Relaxed structures: BaPdP

One point defect at a time was put into BaPdP: P vacancy; C interstitial. The perfect cell has 24 atoms. Its lattice was held, and the atoms relaxed.

A neutral P vacancy in BaPdP (P213), 24-atom cell, relaxed in r2SCAN:
{"group": "R3", "cell": {"a": 9.334, "c": 22.864}, "sites": [["Ba", "3a", 0, 0, 0.4453], ["Ba", "3a", 0, 0, 0.944], ["Ba", "9b", 0.0845, 0.4082, 0.8504], ["Ba", "9b", 0.089, 0.4092, 0.3531], ["P", "3a", 0, 0, 0.5861], ["P", "9b", 0.1097, 0.7188, 0.4757], ["P", "9b", 0.1213, 0.7354, 0.9683], ["Pd", "3a", 0, 0, 0.2963], ["Pd", "3a", 0, 0, 0.8015], ["Pd", "9b", 0.0262, 0.6213, 0.7313], ["Pd", "9b", 0.0363, 0.7711, 0.5688]]}

A neutral P vacancy in BaPdP (P213), 24-atom cell, relaxed in PBEsol:
{"group": "R3", "cell": {"a": 9.221, "c": 22.588}, "sites": [["Ba", "3a", 0, 0, 0.445], ["Ba", "3a", 0, 0, 0.9451], ["Ba", "9b", 0.0853, 0.4082, 0.85], ["Ba", "9b", 0.0897, 0.409, 0.3533], ["P", "3a", 0, 0, 0.5861], ["P", "9b", 0.1098, 0.7193, 0.4752], ["P", "9b", 0.1208, 0.7344, 0.9685], ["Pd", "3a", 0, 0, 0.2964], ["Pd", "3a", 0, 0, 0.8013], ["Pd", "9b", 0.0325, 0.6214, 0.7316], ["Pd", "9b", 0.0369, 0.771, 0.5687]]}

A neutral C interstitial in BaPdP (P213), 24-atom cell, relaxed in r2SCAN:
25
Lattice="-6.6003 -6.6003 0 -6.6003 0 -6.6003 6.6003 -6.6003 0" pbc="T T T"
Pd -2.552 -7.33 -6.072
Pd -9.154 -7.363 -5.99
Ba -5.828 -12.536 -5.92
Ba -5.78 -6.019 -5.905
P -4.338 -2.258 -5.538
P -4.178 -8.824 -4.955
P -8.673 -5.58 -4.515
P -2.103 -5.588 -4.46
Ba -7.256 -9.282 -4.06
Ba -0.706 -9.254 -4.132
Pd -3.887 -4.049 -4.043
Pd -3.873 -10.799 -3.849
Ba 2.665 -7.417 -2.673
Pd -7.202 -6.047 -2.726
Pd -0.629 -6.036 -2.664
Ba -3.967 -7.284 -2.405
P -5.442 -4.539 -2.287
P 1.116 -4.55 -2.152
P -1.088 -7.806 -1.166
P -0.981 -1.187 -1.2
Pd 0.694 -9.272 -0.973
Ba -2.495 -10.734 -0.769
Ba -2.545 -4.037 -0.77
Pd 0.733 -2.744 -0.68
C 2.291 -8.506 -0.03

A neutral C interstitial in BaPdP (P213), 24-atom cell, relaxed in PBEsol:
25
Lattice="-6.5205 -6.5205 0 -6.5205 0 -6.5205 6.5205 -6.5205 0" pbc="T T T"
Pd -2.526 -7.233 -5.999
Ba -5.759 -12.385 -5.853
Pd -9.046 -7.276 -5.919
Ba -5.716 -5.952 -5.839
P -4.289 -2.233 -5.47
P -4.148 -8.705 -4.886
P -8.56 -5.517 -4.463
P -2.08 -5.525 -4.405
Ba -0.7 -9.147 -4.079
Ba -7.168 -9.175 -4
Pd -3.839 -4.003 -3.991
Pd -3.817 -10.669 -3.803
Ba 2.638 -7.326 -2.65
Pd -7.111 -5.977 -2.692
Pd -0.617 -5.964 -2.635
Ba -3.916 -7.189 -2.376
P -5.372 -4.484 -2.26
P 1.111 -4.5 -2.127
P -1.079 -7.719 -1.16
P -0.971 -1.177 -1.181
Pd 0.69 -9.162 -0.95
Ba -2.467 -10.602 -0.756
Ba -2.526 -3.981 -0.747
Pd 0.721 -2.716 -0.672
C 2.281 -8.375 -0.052
